Crystal record: SrCaZr2O6 (Imm2)

This crystal was derived from BaCaZr2O6 (P4/mmm) by replacing Ba by Sr, then relaxing it anew from a structure of space group Imm2.

Quantum ESPRESSO relaxed the cell in PBE, with GBRV 1.5 ultrasoft PBE pseudopotentials, cutoffs of 40 Ry for the orbitals and 320 Ry for the density, and Gaussian smearing of 0.02 eV. A copy was also relaxed with the machine-learned potential SevenNet-0+D3(BJ).

Computing times, on virtual CPUs of a shared server
Method | k-points | One run
PBE (Quantum ESPRESSO) | 6×6×6 | 2.6 min on 4 CPUs
SevenNet-0+D3(BJ) | n/a | under 1 s on 1 CPU
One run is the wall time to compute the 10-atom cell from scratch, at fixed geometry with those k-points, plus any analysis of its bands, orbitals and charges, which differs between methods.

The crystal is orthorhombic (Imm2). Its primitive cell in POSCAR format:
SrCaZr2O6
1.0
-2.9189 4.0713 2.8928
2.9189 -4.0713 2.8928
2.9189 4.0713 -2.8928
O Ca Zr Sr
6 1 2 1
Direct
0.6126 0.1126 0.5
0.9116 0.9116 0
0.434 0.981 0.9354
0.0456 0.981 0.547
0.0456 0.4985 0.0646
0.434 0.4985 0.453
0.0262 0.5262 0.5
0.7512 0.0012 0.75
0.2512 0.0012 0.25
0.488 0.488 0

Sr has 5 O at 2.45 to 2.62 Å; Ca has 5 O at 2.39 to 2.45 Å; Zr has 6 O at 2.10 to 2.14 Å.

Property | Method and value
Band gap (eV) | PBE gives 3.71
Formation energy (eV/atom) | PBE gives −3.289, SevenNet-0+D3(BJ) gives −3.347
Volume per atom (Å³) | PBE gives 13.75, SevenNet-0+D3(BJ) gives 13.70
Harmonic-mean electron mass (m_e) | PBE gives 0.745

In PBE the gap is nearly direct; the valence edge is mainly O p; the conduction edge is mainly Zr d.

At 0 K, SevenNet-0+D3(BJ) finds it unstable, with imaginary vibration at the zone centre (down to 55i cm⁻¹).